Relaxed structures: TiN

One point defect at a time was put into TiN: N vacancy; Ti vacancy; O interstitial. The perfect cell has 32 atoms. Its lattice was held, and the atoms relaxed.

A neutral N vacancy in TiN (Fm-3m), 32-atom cell, relaxed in r2SCAN (VASP):
{"group": "Im-3m", "cell": {"a": 8.479}, "sites": [["N", "6b", 0, 0, 0.5], ["N", "24h", 0, 0.249, 0.249], ["Ti", "8c", 0.25, 0.25, 0.25], ["Ti", "12d", 0, 0.25, 0.5], ["Ti", "12e", 0, 0, 0.2588]]}

A neutral Ti vacancy in TiN (Fm-3m), 32-atom cell, relaxed in r2SCAN (VASP):
{"group": "Im-3m", "cell": {"a": 8.479}, "sites": [["N", "8c", 0.25, 0.25, 0.25], ["N", "12d", 0, 0.25, 0.5], ["N", "12e", 0, 0, 0.2556], ["Ti", "6b", 0, 0, 0.5], ["Ti", "24h", 0, 0.2446, 0.2446]]}

A neutral O interstitial in TiN (Fm-3m), 32-atom cell, relaxed in r2SCAN (VASP):
{"group": "I-43m", "cell": {"a": 8.479}, "sites": [["N", "8c", 0.1457, 0.1457, 0.1457], ["N", "24g", 0.1233, 0.1233, 0.6284], ["O", "2a", 0, 0, 0], ["Ti", "8c", 0.1284, 0.1284, 0.8716], ["Ti", "24g", 0.1214, 0.3732, 0.6268]]}
